Relaxed structures: Co2Zn2SnGe

In Co2Zn2SnGe, every Ge atom was replaced by Al, Si, Ga or Cd. Each began in the structure of Co2Zn2SnGe, and the atoms and the lattice relaxed within its symmetry.

Co2Zn2SnGe (Amm2), relaxed in r2SCAN (VASP):
{"group": "Amm2", "cell": {"a": 4.293, "b": 5.38, "c": 8.095}, "sites": [["Co", "4d", 0, 0.2476, 0.0025], ["Ge", "2a", 0, 0, 0.246], ["Sn", "2b", 0.5, 0, 0.5125], ["Zn", "2a", 0, 0, 0.7567], ["Zn", "2b", 0.5, 0, 0.9839]]}

Co2Zn2SnGe (Amm2), relaxed in PBEsol (VASP):
{"group": "Amm2", "cell": {"a": 4.276, "b": 5.341, "c": 8.071}, "sites": [["Co", "4d", 0, 0.2475, 0.0024], ["Ge", "2a", 0, 0, 0.247], ["Sn", "2b", 0.5, 0, 0.5231], ["Zn", "2a", 0, 0, 0.7569], ["Zn", "2b", 0.5, 0, 0.9725]]}

Co2Zn2AlSn (Amm2), relaxed in PBEsol (VASP):
{"group": "Amm2", "cell": {"a": 4.231, "b": 5.341, "c": 8.195}, "sites": [["Al", "2a", 0, 0, 0.245], ["Co", "4d", 0, 0.2485, 0.0007], ["Sn", "2b", 0.5, 0, 0.5117], ["Zn", "2a", 0, 0, 0.7566], ["Zn", "2b", 0.5, 0, 0.9895]]}

Co2Zn2SnSi (Amm2), relaxed in PBEsol (VASP):
{"group": "Amm2", "cell": {"a": 4.269, "b": 5.323, "c": 7.896}, "sites": [["Co", "4d", 0, 0.2477, 0.0021], ["Si", "2a", 0, 0, 0.2426], ["Sn", "2b", 0.5, 0, 0.4855], ["Zn", "2a", 0, 0, 0.7546], ["Zn", "2b", 0.5, 0, 0.0175]]}

Co2Zn2GaSn (Amm2), relaxed in PBEsol (VASP):
{"group": "Amm2", "cell": {"a": 4.24, "b": 5.333, "c": 8.189}, "sites": [["Co", "4d", 0, 0.2485, 0.0014], ["Ga", "2a", 0, 0, 0.2456], ["Sn", "2b", 0.5, 0, 0.5188], ["Zn", "2a", 0, 0, 0.7574], ["Zn", "2b", 0.5, 0, 0.9795]]}

Co2Zn2CdSn (Amm2), relaxed in PBEsol (VASP):
{"group": "Amm2", "cell": {"a": 4.163, "b": 5.446, "c": 8.715}, "sites": [["Cd", "2a", 0, 0, 0.2455], ["Co", "4d", 0, 0.2479, 0.9993], ["Sn", "2b", 0.5, 0, 0.5165], ["Zn", "2a", 0, 0, 0.76], ["Zn", "2b", 0.5, 0, 0.9837]]}

Co2Zn2CdSn (Amm2), held on the lattice of Co2Zn2SnGe, relaxed in r2SCAN (VASP):
{"group": "Amm2", "cell": {"a": 4.293, "b": 5.379, "c": 8.095}, "sites": [["Cd", "2a", 0, 0, 0.245], ["Co", "4d", 0, 0.2466, 0.4999], ["Sn", "2b", 0.5, 0, 0.5179], ["Zn", "2a", 0, 0, 0.7586], ["Zn", "2b", 0.5, 0, 0.9829]]}

Co2Zn2CdSn (Amm2), held on the lattice of Co2Zn2SnGe, relaxed in PBEsol (VASP):
{"group": "Amm2", "cell": {"a": 4.276, "b": 5.341, "c": 8.071}, "sites": [["Cd", "2a", 0, 0, 0.2459], ["Co", "4d", 0, 0.2479, 0.5001], ["Sn", "2b", 0.5, 0, 0.5191], ["Zn", "2a", 0, 0, 0.7579], ["Zn", "2b", 0.5, 0, 0.9812]]}
